TbMnO3 (Pnma)

The starting structure is Materials Project mp-22055.

VASP relaxed the atoms and the lattice in PBE+U, with PBE PAW potentials (O, Mn_pv, Tb_3), a 520 eV cutoff, Gaussian smearing of 0.05 eV, U = 3.9 eV on Mn d and 4×3×4 k-points along the computed cell's own vectors. r2SCAN was run once at that geometry, with no U, from the same starting spins. The spins are collinear and spin–orbit coupling is left out, so no moment has an orbital part. An atom's moment is the part within a sphere round it, so the atoms' moments needn't add up to the cell's. In a test, such moments on V to Ni lay typically 0.2 to 0.4 μB from measured ordered moments. In a test, a search of spin orders like the one below ended with antiparallel spins for three in four known antiferromagnets, and with parallel ones for seven in eight ferromagnets.

Computing times, on virtual CPUs of a shared Intel Xeon server
Method | k-points | Work | Runs | Total CPU time
PBE+U (VASP) | 4×3×4 | 1 cell of 20 atoms, relaxed | 4 | 47 min
r2SCAN (VASP) | 4×3×4 | 1 cell of 20 atoms, fixed geometry | 1 | 28 min
A total includes any relaxation, mostly from another method's geometry, and further runs for band edges, spin states, other properties or references, whose cells and meshes can differ.

The 4f electrons of Tb are frozen in the core, as in Tb³⁺, so no computed moment includes theirs. By Hund's rules the free ion has 9 μB, from spin and orbit together, and a crystal's field can lower that. The PBE+U formation energy is against the pure elements, each relaxed by the same method but with no U on Mn. It includes the fitted corrections of Wang et al. (2021) that the Materials Project uses: −0.687 eV for each O and −1.668 eV for each Mn. In a test on known compounds, such values lay typically 0.05 eV per atom from measured enthalpies, and over 0.18 in one case of ten. It doesn't show whether the crystal is stable against other compounds.

The crystal is orthorhombic, Pnma (No. 62), with a = 5.896 Å, b = 7.490 Å, c = 5.342 Å. These and the sites are of the conventional cell, and the computed one has 20 atoms.

Element | Site | Position | Spin moment in PBE+U, without the 4f electrons of Tb (μB) | Spin moment in r2SCAN, without the 4f electrons of Tb (μB)
O | 4c | 0.4601, 1/4, 0.1159 | −0.03 | 0.01
O | 8d | 0.1737, 0.5552, 0.2020 | 0.01 | 0.05
Mn | 4b | 0, 0, 1/2 | 3.87 | 3.75
Tb | 4c | 0.0827, 1/4, 0.9816 | 0.02 | 0.02

Property | Method and value
Net spin moment of the 20-atom cell, without the 4f electrons of Tb | PBE+U gives 16.00 μB, r2SCAN gives 16.00 μB
Formation energy | PBE+U gives −3.037 eV/atom
Volume | PBE+U gives 11.80 Å³ per atom

In PBE+U the state given has parallel spins, and a gap at the computed k-points. Its spins started with sizes of 5 μB on Mn. The crystal was first relaxed from a start with parallel spins, and two other patterns of signs were then tried at that geometry. The first state is the one given. The nearest other had antiparallel spins that don't cancel, with a net moment of 8.00 μB for this cell, and lay 23 meV per atom of Mn above it. An order that wasn't tried may lie lower. The relaxation kept the symmetry of the atoms and their starting spins. Any distortions of under 0.02 Å were then averaged out.

The measured lattice constant c is 5.3003 Å (Holbein et al., 2023; the middle of 7 reports), while PBE+U gives 5.342 Å. The measured lattice constant a is 5.8532 Å (Holbein et al., 2023; the middle of 7 reports), while PBE+U gives 5.896 Å. The measured lattice constant b is 7.4009 Å (Blasco et al., 2000; the middle of 7 reports), while PBE+U gives 7.491 Å. The measured magnetic order is antiferromagnetic at 12 K (Prokhnenko et al., 2010; the middle of 3 reports). The measured ordered moment of Mn is 3.9 μB at 15 K (Kenzelmann et al., 2005; it includes the orbital moment).